Relaxed structures: NbWMo2Se8

In NbWMo2Se8, every W atom was replaced by V, Re or Pt. Each began in the structure of NbWMo2Se8, and the atoms and the lattice relaxed within its symmetry.

NbWMo2Se8 (Pmm2), relaxed in HSE06+D3(BJ):
{"group": "Pmm2", "cell": {"a": 3.274, "b": 12.389, "c": 5.668}, "sites": [["Mo", "1a", 0, 0, 0.342], ["Mo", "1d", 0.5, 0.5, 0.1683], ["Nb", "1c", 0.5, 0, 0.8232], ["Se", "2g", 0, 0.1379, 0.6631], ["Se", "2g", 0, 0.367, 0.3333], ["Se", "2h", 0.5, 0.1317, 0.1695], ["Se", "2h", 0.5, 0.3672, 0.8344], ["W", "1b", 0, 0.5, 0.666]]}

NbVMo2Se8 (Pmm2), spin-polarized, relaxed in r2SCAN+D3(BJ):
{"group": "Pmm2", "cell": {"a": 3.346, "b": 12.789, "c": 5.823}, "sites": [["Mo", "1a", 0, 0, 0.3419], ["Mo", "1d", 0.5, 0.5, 0.1662], ["Nb", "1c", 0.5, 0, 0.8275], ["Se", "2g", 0, 0.1327, 0.665], ["Se", "2g", 0, 0.3738, 0.3348], ["Se", "2h", 0.5, 0.1279, 0.1724], ["Se", "2h", 0.5, 0.3759, 0.8269], ["V", "1b", 0, 0.5, 0.6663]]}

NbVMo2Se8 (Pmm2), spin-polarized, relaxed in HSE06+D3(BJ):
{"group": "Pmm2", "cell": {"a": 3.273, "b": 12.33, "c": 5.709}, "sites": [["Mo", "1a", 0, 0, 0.3424], ["Mo", "1d", 0.5, 0.5, 0.1677], ["Nb", "1c", 0.5, 0, 0.8265], ["Se", "2g", 0, 0.1382, 0.6646], ["Se", "2g", 0, 0.3689, 0.3345], ["Se", "2h", 0.5, 0.1324, 0.1725], ["Se", "2h", 0.5, 0.3715, 0.8273], ["V", "1b", 0, 0.5, 0.6656]]}

NbReMo2Se8 (Pmm2), relaxed in rVV10:
{"group": "Pmm2", "cell": {"a": 3.416, "b": 12.792, "c": 5.875}, "sites": [["Mo", "1a", 0, 0, 0.3365], ["Mo", "1d", 0.5, 0.5, 0.1741], ["Nb", "1c", 0.5, 0, 0.832], ["Re", "1b", 0, 0.5, 0.6581], ["Se", "2g", 0, 0.1335, 0.6646], ["Se", "2g", 0, 0.3681, 0.3338], ["Se", "2h", 0.5, 0.1311, 0.1719], ["Se", "2h", 0.5, 0.3731, 0.8294]]}

NbReMo2Se8 (Pmm2), relaxed in HSE06+D3(BJ):
{"group": "Pmm2", "cell": {"a": 3.274, "b": 12.143, "c": 5.647}, "sites": [["Mo", "1a", 0, 0, 0.3361], ["Mo", "1d", 0.5, 0.5, 0.1714], ["Nb", "1c", 0.5, 0, 0.8329], ["Re", "1b", 0, 0.5, 0.6598], ["Se", "2g", 0, 0.1385, 0.6642], ["Se", "2g", 0, 0.3631, 0.3338], ["Se", "2h", 0.5, 0.1358, 0.1722], ["Se", "2h", 0.5, 0.367, 0.8297]]}

NbPtMo2Se8 (Pmm2), relaxed in rVV10:
{"group": "Pmm2", "cell": {"a": 3.437, "b": 12.777, "c": 5.999}, "sites": [["Mo", "1a", 0, 0, 0.335], ["Mo", "1d", 0.5, 0.5, 0.2093], ["Nb", "1c", 0.5, 0, 0.8253], ["Pt", "1b", 0, 0.5, 0.6268], ["Se", "2g", 0, 0.1333, 0.6599], ["Se", "2g", 0, 0.3603, 0.3177], ["Se", "2h", 0.5, 0.1291, 0.1663], ["Se", "2h", 0.5, 0.3802, 0.8579]]}

NbPtMo2Se8 (Pmm2), relaxed in HSE06+D3(BJ):
{"group": "Pmm2", "cell": {"a": 3.308, "b": 12.082, "c": 5.771}, "sites": [["Mo", "1a", 0, 0, 0.335], ["Mo", "1d", 0.5, 0.5, 0.213], ["Nb", "1c", 0.5, 0, 0.8245], ["Pt", "1b", 0, 0.5, 0.6279], ["Se", "2g", 0, 0.1389, 0.6594], ["Se", "2g", 0, 0.3545, 0.317], ["Se", "2h", 0.5, 0.1337, 0.1655], ["Se", "2h", 0.5, 0.3777, 0.8579]]}
